Relaxed structures: Sr2SiF8

In Sr2SiF8, a fraction x of the Si atoms was replaced by Ge. Every composition used one cell of 22 atoms with 2 of these sites, and the atoms and the lattice relaxed.

Sr2SiF8 (C2/m), relaxed in PBEsol (Quantum ESPRESSO):
{"group": "C2/m", "cell": {"a": 9.658, "b": 7.347, "c": 4.628, "beta": 109.65}, "sites": [["F", "4i", 0.0936, 0.5, 0.8045], ["F", "4i", 0.1078, 0, 0.7848], ["F", "8j", 0.1114, 0.1644, 0.2329], ["Si", "2a", 0, 0, 0], ["Sr", "4i", 0.166, 0.5, 0.3531]]}

Sr4SiGeF16 (C2/m), relaxed in PBEsol (Quantum ESPRESSO):
{"group": "C2/m", "cell": {"a": 10.979, "b": 7.421, "c": 9.29, "beta": 123.23}, "sites": [["F", "4i", 0.0915, 0.5, 0.189], ["F", "4i", 0.0943, 0.5, 0.6912], ["F", "4i", 0.1069, 0, 0.7145], ["F", "4i", 0.1134, 0, 0.2274], ["F", "8j", 0.1108, 0.1633, 0.4953], ["F", "8j", 0.1188, 0.1712, 0.9952], ["Ge", "2a", 0, 0, 0], ["Si", "2c", 0, 0, 0.5], ["Sr", "4i", 0.1622, 0.5, 0.4844], ["Sr", "4i", 0.1666, 0.5, 0.9904]]}

Sr4SiGeF16 (C2/m), relaxed in r2SCAN (VASP):
{"group": "C2/m", "cell": {"a": 11.027, "b": 7.403, "c": 9.332, "beta": 123.37}, "sites": [["F", "4i", 0.0925, 0.5, 0.1898], ["F", "4i", 0.0957, 0.5, 0.6925], ["F", "4i", 0.1055, 0, 0.7134], ["F", "4i", 0.1118, 0, 0.2264], ["F", "8j", 0.1103, 0.163, 0.4961], ["F", "8j", 0.1181, 0.1709, 0.9961], ["Ge", "2a", 0, 0, 0], ["Si", "2c", 0, 0, 0.5], ["Sr", "4i", 0.1633, 0.5, 0.4852], ["Sr", "4i", 0.1679, 0.5, 0.9914]]}

Sr2GeF8 (C2/m), relaxed in HSE06 (VASP):
{"group": "C2/m", "cell": {"a": 9.904, "b": 7.529, "c": 4.699, "beta": 109.51}, "sites": [["F", "4i", 0.0925, 0.5, 0.8055], ["F", "4i", 0.1117, 0, 0.7759], ["F", "8j", 0.1162, 0.1685, 0.2416], ["Ge", "2a", 0, 0, 0], ["Sr", "4i", 0.1634, 0.5, 0.3543]]}

Sr2GeF8 (C2/m), relaxed in PBEsol (Quantum ESPRESSO):
{"group": "C2/m", "cell": {"a": 9.842, "b": 7.486, "c": 4.66, "beta": 109.68}, "sites": [["F", "4i", 0.0922, 0.5, 0.8066], ["F", "4i", 0.1124, 0, 0.7722], ["F", "8j", 0.1184, 0.1704, 0.2451], ["Ge", "2a", 0, 0, 0], ["Sr", "4i", 0.163, 0.5, 0.3557]]}
